Relaxed structures: In2BAs3

In strained In2BAs3, one B atom in 4 was replaced by Zn, Ge or Sn. All runs used one cell of 24 atoms, in which the atoms and the lattice normal to the strained plane relaxed.

In2BAs3 (P3m1), under +3% of biaxial strain in the (0001) plane (on the ordered crystal's own axes), relaxed in PBE (GPAW):
{"group": "P3m1", "cell": {"a": 4.19, "c": 9.995}, "sites": [["As", "1a", 0, 0, 0.6353], ["As", "1b", "1/3", "2/3", 0.3686], ["As", "1c", "2/3", "1/3", 0.0032], ["B", "1b", "1/3", "2/3", 0.5744], ["In", "1a", 0, 0, 0.9017], ["In", "1c", "2/3", "1/3", 0.2668]]}

Zn substituting for B in In2BAs3 (P3m1), under +3% of biaxial strain in the (0001) plane (on the ordered crystal's own axes), 1 in 4, relaxed in PBE (GPAW) (doubtful: the cells may differ in a second way, such as a distortion that only some of them made, so their differences needn't come from the stated change):
{"group": "P3m1", "cell": {"a": 8.38, "c": 10.075}, "sites": [["As", "1a", 0, 0, 0.3446], ["As", "1b", "1/3", "2/3", 0.0126], ["As", "1c", "2/3", "1/3", 0.6271], ["As", "3d", 0.0022, 0.5011, 0.3755], ["As", "3d", 0.1835, 0.3669, 0.6385], ["As", "3d", 0.3389, 0.1695, 0.999], ["B", "3d", 0.0483, 0.5241, 0.5788], ["In", "1b", "1/3", "2/3", 0.2692], ["In", "1c", "2/3", "1/3", 0.8863], ["In", "3d", 0.1699, 0.3398, 0.9038], ["In", "3d", 0.337, 0.1685, 0.2633], ["Zn", "1a", 0, 0, 0.5836]]}

Ge substituting for B in In2BAs3 (P3m1), under +3% of biaxial strain in the (0001) plane (on the ordered crystal's own axes), 1 in 4, relaxed in PBE (GPAW) (doubtful: the cells may differ in a second way, such as a distortion that only some of them made, so their differences needn't come from the stated change):
{"group": "P3m1", "cell": {"a": 8.38, "c": 10.06}, "sites": [["As", "1a", 0, 0, 0.3475], ["As", "1b", "1/3", "2/3", 0.0086], ["As", "1c", "2/3", "1/3", 0.6271], ["As", "3d", 0.0042, 0.5021, 0.3705], ["As", "3d", 0.1904, 0.3809, 0.6405], ["As", "3d", 0.3392, 0.1696, 0.9998], ["B", "3d", 0.0411, 0.5205, 0.5744], ["Ge", "1a", 0, 0, 0.5926], ["In", "1b", "1/3", "2/3", 0.2658], ["In", "1c", "2/3", "1/3", 0.8872], ["In", "3d", 0.1686, 0.3371, 0.9068], ["In", "3d", 0.3394, 0.1697, 0.265]]}

Sn substituting for B in In2BAs3 (P3m1), under +3% of biaxial strain in the (0001) plane (on the ordered crystal's own axes), 1 in 4, relaxed in PBE (GPAW) (doubtful: the cells may differ in a second way, such as a distortion that only some of them made, so their differences needn't come from the stated change):
{"group": "P3m1", "cell": {"a": 8.38, "c": 10.116}, "sites": [["As", "1a", 0, 0, 0.3333], ["As", "1b", "1/3", "2/3", 0.0123], ["As", "1c", "2/3", "1/3", 0.6251], ["As", "3d", 0.0047, 0.5023, 0.3719], ["As", "3d", 0.1941, 0.3883, 0.6438], ["As", "3d", 0.3416, 0.1708, 0.9984], ["B", "3d", 0.0374, 0.5187, 0.5757], ["In", "1b", "1/3", "2/3", 0.2681], ["In", "1c", "2/3", "1/3", 0.8833], ["In", "3d", 0.1692, 0.3385, 0.9092], ["In", "3d", 0.344, 0.172, 0.2628], ["Sn", "1a", 0, 0, 0.5926]]}
